Relaxed structures: Cr6FeCoB4

Biaxial strain was applied to Cr6FeCoB4 in the (001) plane. Positive strain is tensile. Indices refer to the conventional cell of the ordered crystal (Amm2). The atoms and the rest of the lattice relaxed, so that the only stress is the imposed one.

Cr6FeCoB4 (Amm2), relaxed in r2SCAN (VASP):
{"group": "Amm2", "cell": {"a": 4.181, "b": 7.103, "c": 7.234}, "sites": [["B", "8f", 0.2465, 0.2493, 0.0903], ["Co", "2b", 0.5, 0, 0.1686], ["Cr", "2a", 0, 0, 0.9962], ["Cr", "2b", 0.5, 0, 0.5022], ["Cr", "4d", 0, 0.16, 0.3407], ["Cr", "4e", 0.5, 0.1608, 0.8393], ["Fe", "2a", 0, 0, 0.67]]}

Cr6FeCoB4 (Amm2), -1.6% biaxial strain in the (001) plane, relaxed in r2SCAN (VASP):
{"group": "Amm2", "cell": {"a": 4.114, "b": 6.99, "c": 7.314}, "sites": [["B", "8f", 0.2469, 0.249, 0.0908], ["Co", "2b", 0.5, 0, 0.1693], ["Cr", "2a", 0, 0, 0.9931], ["Cr", "2b", 0.5, 0, 0.4994], ["Cr", "4d", 0, 0.1609, 0.3414], ["Cr", "4e", 0.5, 0.162, 0.84], ["Fe", "2a", 0, 0, 0.6703]]}

Cr6FeCoB4 (Amm2), -1.6% biaxial strain in the (001) plane, relaxed in PBEsol (VASP):
{"group": "Amm2", "cell": {"a": 4.105, "b": 6.976, "c": 7.28}, "sites": [["B", "8f", 0.2475, 0.2492, 0.0905], ["Co", "2b", 0.5, 0, 0.1704], ["Cr", "2a", 0, 0, 0.9939], ["Cr", "2b", 0.5, 0, 0.4992], ["Cr", "4d", 0, 0.1617, 0.341], ["Cr", "4e", 0.5, 0.1624, 0.8398], ["Fe", "2a", 0, 0, 0.6708]]}

Cr6FeCoB4 (Amm2), -0.8% biaxial strain in the (001) plane, relaxed in r2SCAN (VASP):
{"group": "Amm2", "cell": {"a": 4.148, "b": 7.046, "c": 7.273}, "sites": [["B", "8f", 0.2467, 0.2492, 0.0905], ["Co", "2b", 0.5, 0, 0.169], ["Cr", "2a", 0, 0, 0.9947], ["Cr", "2b", 0.5, 0, 0.5008], ["Cr", "4d", 0, 0.1605, 0.341], ["Cr", "4e", 0.5, 0.1614, 0.8396], ["Fe", "2a", 0, 0, 0.6701]]}

Cr6FeCoB4 (Amm2), -0.8% biaxial strain in the (001) plane, relaxed in PBEsol (VASP):
{"group": "Amm2", "cell": {"a": 4.139, "b": 7.033, "c": 7.239}, "sites": [["B", "8f", 0.2473, 0.2493, 0.0903], ["Co", "2b", 0.5, 0, 0.1699], ["Cr", "2a", 0, 0, 0.9954], ["Cr", "2b", 0.5, 0, 0.5006], ["Cr", "4d", 0, 0.1614, 0.3407], ["Cr", "4e", 0.5, 0.1619, 0.8395], ["Fe", "2a", 0, 0, 0.6705]]}

Cr6FeCoB4 (Amm2), +0.8% biaxial strain in the (001) plane, relaxed in r2SCAN (VASP):
{"group": "Amm2", "cell": {"a": 4.214, "b": 7.16, "c": 7.197}, "sites": [["B", "8f", 0.2462, 0.2494, 0.09], ["Co", "2b", 0.5, 0, 0.1683], ["Cr", "2a", 0, 0, 0.9977], ["Cr", "2b", 0.5, 0, 0.5036], ["Cr", "4d", 0, 0.1595, 0.3403], ["Cr", "4e", 0.5, 0.1602, 0.8389], ["Fe", "2a", 0, 0, 0.6699]]}

Cr6FeCoB4 (Amm2), +0.8% biaxial strain in the (001) plane, relaxed in PBEsol (VASP):
{"group": "Amm2", "cell": {"a": 4.205, "b": 7.147, "c": 7.163}, "sites": [["B", "8f", 0.2469, 0.2496, 0.0899], ["Co", "2b", 0.5, 0, 0.1688], ["Cr", "2a", 0, 0, 0.9983], ["Cr", "2b", 0.5, 0, 0.5032], ["Cr", "4d", 0, 0.1605, 0.3401], ["Cr", "4e", 0.5, 0.1608, 0.8388], ["Fe", "2a", 0, 0, 0.67]]}

Cr6FeCoB4 (Amm2), +1.6% biaxial strain in the (001) plane, relaxed in r2SCAN (VASP):
{"group": "Amm2", "cell": {"a": 4.248, "b": 7.217, "c": 7.162}, "sites": [["B", "8f", 0.2459, 0.2495, 0.0898], ["Co", "2b", 0.5, 0, 0.168], ["Cr", "2a", 0, 0, 0.9991], ["Cr", "2b", 0.5, 0, 0.5048], ["Cr", "4d", 0, 0.1589, 0.3399], ["Cr", "4e", 0.5, 0.1596, 0.8386], ["Fe", "2a", 0, 0, 0.6698]]}

Cr6FeCoB4 (Amm2), +1.6% biaxial strain in the (001) plane, relaxed in PBEsol (VASP):
{"group": "Amm2", "cell": {"a": 4.239, "b": 7.203, "c": 7.128}, "sites": [["B", "8f", 0.2466, 0.2497, 0.0897], ["Co", "2b", 0.5, 0, 0.1684], ["Cr", "2a", 0, 0, 0.9997], ["Cr", "2b", 0.5, 0, 0.5044], ["Cr", "4d", 0, 0.16, 0.3398], ["Cr", "4e", 0.5, 0.1603, 0.8386], ["Fe", "2a", 0, 0, 0.6698]]}

Cr6FeCoB4 (Amm2), +1.6% biaxial strain in the (001) plane, other dimensions held, relaxed in r2SCAN (VASP):
{"group": "Amm2", "cell": {"a": 4.248, "b": 7.217, "c": 7.234}, "sites": [["B", "8f", 0.2458, 0.2495, 0.0899], ["Co", "2b", 0.5, 0, 0.1679], ["Cr", "2a", 0, 0, 0.9984], ["Cr", "2b", 0.5, 0, 0.5044], ["Cr", "4d", 0, 0.1595, 0.3402], ["Cr", "4e", 0.5, 0.1601, 0.8389], ["Fe", "2a", 0, 0, 0.6696]]}

Cr6FeCoB4 (Amm2), +1.6% biaxial strain in the (001) plane, other dimensions held, relaxed in PBEsol (VASP):
{"group": "Amm2", "cell": {"a": 4.239, "b": 7.203, "c": 7.2}, "sites": [["B", "8f", 0.2466, 0.2497, 0.0898], ["Co", "2b", 0.5, 0, 0.1684], ["Cr", "2a", 0, 0, 0.999], ["Cr", "2b", 0.5, 0, 0.504], ["Cr", "4d", 0, 0.1605, 0.34], ["Cr", "4e", 0.5, 0.1607, 0.8388], ["Fe", "2a", 0, 0, 0.6697]]}
